Magnetic moments of Zr4CoP (P4/mcc)

The starting structure is Materials Project mp-1102006.

VASP relaxed the atoms and the lattice in PBE, with PBE PAW potentials (P, Co, Zr_sv), a 520 eV cutoff, Gaussian smearing of 0.1 eV and 4×4×5 k-points along the computed cell's own vectors. The spins are collinear and spin–orbit coupling is left out, so no moment has an orbital part. An atom's moment is the part within a sphere round it, so the atoms' moments needn't add up to the cell's.

Computing times, on virtual CPUs of a shared server
Method | k-points | Work | Runs | Total CPU time
PBE (VASP) | 4×4×5 | 1 cell of 12 atoms, relaxed | 7 | 6.7 h
A total includes any relaxation, mostly from another method's geometry, and further runs for band edges, spin states, other properties or references, whose cells and meshes can differ.

The PBE formation energy is against the pure elements, each relaxed by the same method, and has no fitted corrections. In a test on known compounds, such values lay typically 0.05 eV per atom from measured enthalpies, and over 0.18 in one case of ten. It doesn't show whether the crystal is stable against other compounds.

The crystal is tetragonal, P4/mcc (No. 124), with a = 6.414 Å, c = 5.416 Å. These and the sites are of the conventional cell, and the computed one has 12 atoms.

Element | Site | Position | Spin moment in PBE (μB)
P | 2c | 1/2, 1/2, 1/4 | 0.00
Co | 2a | 0, 0, 1/4 | 0.00
Zr | 8m | 0.1595, 0.3318, 0 | 0.00

Net spin moment of the 12-atom cell: PBE gives 0.00 μB
Formation energy: PBE gives −0.639 eV/atom
Volume: PBE gives 18.57 Å³ per atom

In PBE the state given has no atom with a moment of 0.1 μB or more, and no gap or one of under 0.1 eV. Its spins started with sizes of 2.5 μB on Co. The crystal was first relaxed from a start with parallel spins, and two other patterns of signs were then tried at that geometry. Both ended with much the same moments as the first. An order that wasn't tried may lie lower. The relaxation kept the symmetry of the atoms and their starting spins. Any distortions of under 0.02 Å were then averaged out.